Crystal record: Li6AgZn (R-3m)

The starting structure is that of Li3Ag (Fm-3m), with half of the Ag replaced by Zn in one ordered arrangement.

Structure relaxed by PBEsol in a DFT program. Relaxed separately: the machine-learned potential PET-OMat-S.

Computing times, on virtual CPUs of a shared Intel Xeon (Granite Rapids) server
Method | k-points | One run
PBEsol | 10×10×10 | 67 s on 1 CPU
r2SCAN | 10×10×10 | 2.2 min on 1 CPU
PET-OMat-S | n/a | under 1 s on 1 CPU
One run is the wall time to compute the 8-atom cell from scratch, at fixed geometry with those k-points, plus any analysis of its bands, orbitals and charges, which differs between methods.

The density of states is a broadened average over interpolated bands, and can be 20% or more from the value at the Fermi level itself.

The crystal is trigonal (R-3m). Its primitive cell in extended XYZ format, in Å:
8
Lattice="-4.4981 0 0 2.249 -3.8955 0 2.249 1.2985 7.3423" pbc="T T T"
Li -2.249 -1.298 0.907
Li 0 0 2.742
Li 0 -2.597 1.844
Li 0 -2.597 4.6
Li 2.249 -1.298 6.435
Li 0 0 5.498
Zn 0 0 0
Ag 2.249 -1.298 3.671

At 0 K, PBEsol finds almost no stiffness against one strain.

Formation energy (eV/atom): PBEsol gives −0.100, PET-OMat-S gives −0.138
Volume per atom (Å³): PBEsol gives 16.08, PET-OMat-S gives 16.60
Bulk modulus (GPa): PET-OMat-S gives 24
Density of states at E_F (states/eV per atom): PBEsol gives 0.44
Highest phonon at Γ (cm⁻¹): PBEsol gives 370, PET-OMat-S gives 361

It has no band gap in PBEsol.